Crystal record: Na3AuTe2 (R-3c)

Na3AuTe2 was derived from Na3AuS2 (R-3c) by replacing S by Te.

We optimised the atoms and lattice with plane-wave r2SCAN in our DFT code, keeping the symmetry. We then ran the hybrid HSE06 (our DFT code) on the result. For comparison we relaxed it with PBEsol (our DFT code) and the machine-learned potential PET-OMat-S.

Computing times, on virtual CPUs of a shared AMD EPYC server
Method | k-points | One run
r2SCAN (our DFT code) | 4×4×4 | 48 s on 1 CPU
PBEsol (our DFT code) | 4×4×4 | 26 s on 1 CPU
r2SCAN+D4 (our DFT code) | 4×4×4 | 33 s on 1 CPU
DD-r2SCANH (VASP) | 2×2×2 | not given
HSE06 (our DFT code) | 2×2×2 | 56 s on 1 CPU
PET-OMat-S | n/a | under 1 s on 1 CPU
One run is the wall time to compute the 12-atom cell from scratch, at fixed geometry with those k-points, plus any analysis of its bands, orbitals and charges, which differs between methods. One run of DD-r2SCANH (VASP) leaves out the run for its permittivity. Semilocal runs correct the energies, forces and stresses of HSE06 (our DFT code) for a coarse k-mesh, and a single run's time leaves them out.

Spin-orbit coupling is left out of the properties listed below, though the crystal holds Te. The HSE06 k-mesh is coarse, which can put its gap about 0.05 eV off.

The crystal is trigonal (R-3c). Its primitive cell in extended XYZ format, in Å:
12
Lattice="4.2014 2.4257 6.1195 -4.2014 2.4257 6.1195 0 -4.8514 6.1195" pbc="T T T"
Na -1.683 2.426 10.709
Na 1.683 -2.426 7.649
Na -1.259 -2.67 10.709
Na 1.259 2.67 7.649
Na 2.942 0.245 10.709
Na -2.942 -0.245 7.649
Te 0 0 2.597
Te 0 0 15.762
Te 0 0 6.583
Te 0 0 11.776
Au 0 0 0
Au 0 0 9.179

Property | r2SCAN | HSE06 | PBEsol | PET-OMat-S
Band gap (eV) | 2.35 | 2.73 | 1.89 | n/a
Formation energy (eV/atom) | −0.897 | n/a | −0.701 | −0.783
Volume per atom (Å³) | 31.18 | n/a | 30.64 | 32.11
Mean static permittivity | 9.0 | n/a | 10.0 | n/a
Bulk modulus (GPa) | n/a | n/a | 21 | 19
Harmonic-mean electron mass (m_e) | 0.319 | 0.334 | 0.301 | n/a
Harmonic-mean hole mass (m_e) | 0.82 | 0.79 | 0.76 | n/a
Long-wavelength refractive index | 2.24 | n/a | 2.41 | n/a

In r2SCAN the gap is indirect; the valence edge is mainly Te p. mBEEF in the program VASP has no result, as its relaxation didn't settle in 14 steps.

At 0 K, r2SCAN finds no imaginary vibration at the zone centre.